Relaxed structures: Sr2MgZnBi4

Films of Sr2MgZnBi4 with (100) faces were cut to different thicknesses. Each has the bulk's composition, and bare surfaces. The in-plane lattice was held at the bulk's, and all atoms relaxed.

Sr2MgZnBi4 (I-4m2), relaxed in PBEsol (our DFT code):
{"group": "I-4m2", "cell": {"a": 4.541, "c": 22.939}, "sites": [["Bi", "4e", 0, 0, 0.3299], ["Bi", "4f", 0, 0.5, 0.5013], ["Mg", "2c", 0, 0.5, 0.25], ["Sr", "4e", 0, 0, 0.1153], ["Zn", "2d", 0, 0.5, 0.75]]}

Sr2MgZnBi4 (I-4m2), relaxed in LDA (SIESTA):
{"group": "I-4m2", "cell": {"a": 4.511, "c": 22.5}, "sites": [["Bi", "4e", 0, 0, 0.3313], ["Bi", "4f", 0, 0.5, 0.5014], ["Mg", "2c", 0, 0.5, 0.25], ["Sr", "4e", 0, 0, 0.1165], ["Zn", "2d", 0, 0.5, 0.75]]}

The (100) surface of Sr2MgZnBi4 (I-4m2), 4.5 Å film, relaxed in r2SCAN (our DFT code):
16
Lattice="4.5721 0 0 0 23.7281 0 0 0 15.2702" pbc="T T F"
Bi 2.286 4.741 4.271
Bi 0 23.538 4.894
Mg 0 6.232 5.101
Sr 0 2.89 6.119
Zn 2.286 5.901 6.747
Bi 2.286 0.165 6.996
Sr 0 21.049 7.061
Bi 2.286 18.533 7.205
Bi 0 6.669 8.065
Sr 2.286 9.185 8.209
Bi 0 12.029 8.274
Zn 0 17.765 8.523
Sr 2.286 14.754 9.151
Mg 2.286 18.096 10.169
Bi 2.286 11.674 10.377
Bi 0 16.605 10.999

The (100) surface of Sr2MgZnBi4 (I-4m2), 4.5 Å film, relaxed in PBEsol (our DFT code):
16
Lattice="4.5408 0 0 0 22.9397 0 0 0 15.2702" pbc="T T F"
Bi 2.27 4.438 4.366
Bi 0 22.933 5.041
Mg 0 6.006 5.12
Sr 0 2.916 6.548
Zn 2.27 5.685 6.778
Sr 0 20.323 7.025
Bi 2.27 17.819 7.105
Bi 2.27 0.169 7.152
Bi 0 11.639 8.119
Bi 0 6.349 8.165
Sr 2.27 8.853 8.246
Zn 0 17.155 8.492
Sr 2.27 14.385 8.722
Bi 2.27 11.463 10.23
Mg 2.27 17.476 10.15
Bi 0 15.908 10.905

The (100) surface of Sr2MgZnBi4 (I-4m2), 6.8 Å film, relaxed in r2SCAN (our DFT code):
24
Lattice="4.5721 0 0 0 23.7281 0 0 0 17.5405" pbc="T T F"
Bi 2.286 19.024 6.116
Bi 2.286 4.382 6.341
Bi 0 12.086 6.32
Sr 2.286 14.669 6.502
Bi 0 23.564 6.639
Sr 2.286 9.538 6.713
Mg 0 5.921 6.788
Zn 0 17.79 6.872
Sr 0 2.827 8.77
Zn 2.286 5.73 8.77
Bi 0 8.032 8.77
Bi 2.286 12.148 8.77
Bi 0 15.695 8.77
Mg 2.286 17.685 8.77
Sr 0 20.667 8.77
Bi 2.286 23.596 8.77
Zn 0 17.79 10.668
Mg 0 5.921 10.752
Sr 2.286 9.538 10.828
Bi 0 23.564 10.902
Sr 2.286 14.669 11.039
Bi 2.286 4.382 11.2
Bi 0 12.086 11.22
Bi 2.286 19.024 11.424

The (100) surface of Sr2MgZnBi4 (I-4m2), 6.8 Å film, relaxed in PBEsol (our DFT code):
24
Lattice="4.5408 0 0 0 22.9397 0 0 0 17.5405" pbc="T T F"
Bi 2.27 18.362 6.099
Bi 2.27 4.203 6.334
Bi 0 11.71 6.368
Sr 2.27 14.278 6.443
Bi 0 22.809 6.644
Mg 0 5.765 6.747
Sr 2.27 9.179 6.691
Zn 0 17.128 6.892
Sr 0 2.792 8.77
Zn 2.27 5.589 8.77
Bi 0 7.83 8.77
Bi 2.27 11.779 8.77
Bi 0 15.028 8.77
Mg 2.27 17.065 8.77
Sr 0 19.933 8.77
Bi 2.27 22.799 8.77
Zn 0 17.128 10.649
Mg 0 5.765 10.793
Sr 2.27 9.179 10.849
Bi 0 22.809 10.897
Sr 2.27 14.278 11.098
Bi 2.27 4.203 11.207
Bi 0 11.71 11.173
Bi 2.27 18.362 11.442

The (100) surface of Sr2MgZnBi4 (I-4m2), 9.1 Å film, relaxed in r2SCAN (our DFT code):
32
Lattice="4.5721 0 0 0 23.7281 0 0 0 19.8107" pbc="T T F"
Bi 2.286 4.773 6.027
Bi 0 23.489 6.127
Bi 2.286 18.529 6.34
Mg 0 6.216 6.619
Sr 2.286 9.516 6.931
Bi 0 12.158 6.866
Sr 2.286 14.828 7.072
Zn 0 17.449 7.332
Sr 0 2.661 7.925
Bi 2.286 23.471 8.158
Sr 0 20.819 8.301
Zn 2.286 6.11 8.501
Bi 0 8.064 8.875
Bi 2.286 12.079 9.037
Mg 2.286 17.644 9.205
Bi 0 15.748 9.531
Bi 2.286 3.884 10.279
Mg 0 5.78 10.605
Bi 0 0.215 10.773
Bi 2.286 19.928 10.936
Zn 0 17.974 11.31
Sr 2.286 8.955 11.509
Bi 0 11.606 11.652
Sr 2.286 14.525 11.886
Zn 2.286 5.585 12.478
Sr 0 2.964 12.739
Bi 2.286 0.294 12.945
Sr 0 21.38 12.88
Mg 2.286 18.08 13.191
Bi 0 6.665 13.471
Bi 2.286 11.625 13.684
Bi 0 16.637 13.784

The (100) surface of Sr2MgZnBi4 (I-4m2), 9.1 Å film, relaxed in PBEsol (our DFT code):
32
Lattice="4.5408 0 0 0 22.9397 0 0 0 19.8107" pbc="T T F"
Bi 2.27 4.807 6.057
Bi 0 22.704 6.143
Bi 2.27 17.86 6.327
Mg 0 6.144 6.843
Sr 2.27 9.035 6.855
Bi 0 11.638 6.962
Sr 2.27 14.26 7.077
Zn 0 16.793 7.361
Sr 0 2.683 7.894
Bi 2.27 22.871 8.146
Sr 0 20.075 8.265
Zn 2.27 5.991 8.675
Bi 0 7.988 9.053
Bi 2.27 11.521 9.106
Mg 2.27 17.019 9.211
Bi 0 15.069 9.54
Bi 2.27 3.599 10.27
Mg 0 5.549 10.599
Bi 0 0.051 10.705
Bi 2.27 19.458 10.758
Zn 0 17.461 11.136
Sr 2.27 8.605 11.545
Bi 0 11.402 11.665
Sr 2.27 14.153 11.917
Zn 2.27 5.323 12.45
Sr 0 2.79 12.734
Bi 2.27 0.169 12.849
Mg 2.27 17.614 12.968
Sr 0 20.505 12.956
Bi 0 6.39 13.483
Bi 2.27 11.234 13.667
Bi 0 16.277 13.754

The (100) surface of Sr2MgZnBi4 (I-4m2), 11.4 Å film, relaxed in r2SCAN (our DFT code):
40
Lattice="4.5721 0 0 0 23.7281 0 0 0 22.0809" pbc="T T F"
Bi 2.286 19.026 6.149
Bi 0 12.014 6.224
Bi 2.286 4.337 6.372
Sr 2.286 14.639 6.621
Bi 0 23.57 6.615
Mg 0 5.893 6.685
Sr 2.286 9.417 6.663
Zn 0 17.77 6.912
Sr 0 2.845 8.642
Sr 0 20.803 8.568
Bi 2.286 0.222 8.667
Zn 2.286 5.922 8.683
Bi 2.286 11.975 8.65
Bi 0 7.893 8.76
Mg 2.286 17.717 8.793
Bi 0 15.824 8.927
Bi 2.286 4.222 11.04
Mg 0 6.025 11.04
Sr 2.286 9.343 11.04
Bi 0 11.867 11.04
Sr 2.286 14.419 11.04
Zn 0 17.827 11.04
Bi 2.286 19.624 11.04
Bi 0 23.366 11.04
Bi 0 15.824 13.153
Bi 0 7.893 13.321
Mg 2.286 17.717 13.288
Bi 2.286 0.222 13.414
Sr 0 2.845 13.439
Zn 2.286 5.922 13.397
Bi 2.286 11.975 13.431
Sr 0 20.803 13.512
Zn 0 17.77 15.169
Mg 0 5.893 15.396
Sr 2.286 9.417 15.418
Sr 2.286 14.639 15.46
Bi 0 23.57 15.466
Bi 2.286 4.337 15.709
Bi 0 12.014 15.857
Bi 2.286 19.026 15.932

The (100) surface of Sr2MgZnBi4 (I-4m2), 11.4 Å film, relaxed in PBEsol (our DFT code):
40
Lattice="4.5408 0 0 0 22.9397 0 0 0 22.0809" pbc="T T F"
Bi 2.27 18.328 6.171
Bi 0 11.634 6.292
Bi 2.27 4.14 6.376
Sr 2.27 9.067 6.607
Sr 2.27 14.235 6.606
Mg 0 5.734 6.67
Bi 0 22.868 6.656
Zn 0 17.083 6.966
Sr 0 20.068 8.519
Bi 2.27 0.219 8.726
Sr 0 2.829 8.691
Zn 2.27 5.755 8.689
Bi 2.27 11.553 8.662
Bi 0 7.721 8.773
Mg 2.27 17.122 8.892
Bi 0 15.182 8.978
Bi 2.27 4.012 11.04
Mg 0 5.839 11.04
Sr 2.27 8.963 11.04
Bi 0 11.447 11.04
Sr 2.27 13.944 11.04
Zn 0 17.304 11.04
Bi 2.27 19.163 11.04
Bi 0 22.516 11.04
Bi 0 15.182 13.103
Mg 2.27 17.122 13.189
Bi 0 7.721 13.308
Bi 2.27 0.219 13.355
Sr 0 2.829 13.39
Zn 2.27 5.755 13.392
Bi 2.27 11.553 13.419
Sr 0 20.068 13.562
Zn 0 17.083 15.115
Mg 0 5.734 15.411
Bi 0 22.868 15.425
Sr 2.27 9.067 15.474
Sr 2.27 14.235 15.475
Bi 2.27 4.14 15.705
Bi 0 11.634 15.789
Bi 2.27 18.328 15.91

The (100) surface of Sr2MgZnBi4 (I-4m2), 11.4 Å film, relaxed in LDA (SIESTA):
40
Lattice="4.5112 0 0 0 22.4991 0 0 0 22.0809" pbc="T T F"
Bi 2.256 18.007 6.232
Bi 0 11.398 6.269
Bi 2.256 4.049 6.399
Sr 2.256 8.85 6.628
Sr 2.256 13.988 6.627
Bi 0 22.422 6.639
Mg 0 5.647 6.705
Zn 0 16.748 7.038
Sr 0 19.682 8.542
Bi 2.256 0.229 8.72
Sr 0 2.795 8.7
Zn 2.256 5.656 8.718
Bi 2.256 11.323 8.653
Bi 0 7.612 8.805
Mg 2.256 16.79 8.938
Bi 0 14.835 8.995
Bi 2.256 3.892 11.04
Mg 0 5.715 11.04
Sr 2.256 8.77 11.04
Bi 0 11.21 11.04
Sr 2.256 13.663 11.04
Zn 0 16.959 11.04
Bi 2.256 18.837 11.04
Bi 0 22.121 11.04
Bi 0 14.835 13.086
Mg 2.256 16.79 13.143
Bi 0 7.612 13.276
Bi 2.256 0.229 13.361
Sr 0 2.795 13.381
Zn 2.256 5.656 13.363
Bi 2.256 11.323 13.428
Sr 0 19.682 13.538
Zn 0 16.748 15.043
Mg 0 5.647 15.376
Bi 0 22.422 15.442
Sr 2.256 8.85 15.453
Sr 2.256 13.988 15.454
Bi 2.256 4.049 15.682
Bi 0 11.398 15.812
Bi 2.256 18.007 15.849
